Relaxed structures: Ta2NbC3

In Ta2NbC3, every Ta atom was replaced by V, Zr or W. Each began in the structure of Ta2NbC3, and the atoms and the lattice relaxed within its symmetry.

Zr2NbC3 (P-3m1), relaxed in PBE:
{"group": "P-3m1", "cell": {"a": 3.272, "c": 8.025}, "sites": [["C", "1b", 0, 0, 0.5], ["C", "2d", "1/3", "2/3", 0.157], ["Nb", "1a", 0, 0, 0], ["Zr", "2d", "1/3", "2/3", 0.67]]}

W2NbC3 (P-3m1), held on the lattice of Ta2NbC3, relaxed in PBE:
{"group": "P-3m1", "cell": {"a": 3.166, "c": 7.763}, "sites": [["C", "1b", 0, 0, 0.5], ["C", "2d", "1/3", "2/3", 0.1733], ["Nb", "1a", 0, 0, 0], ["W", "2d", "1/3", "2/3", 0.6691]]}
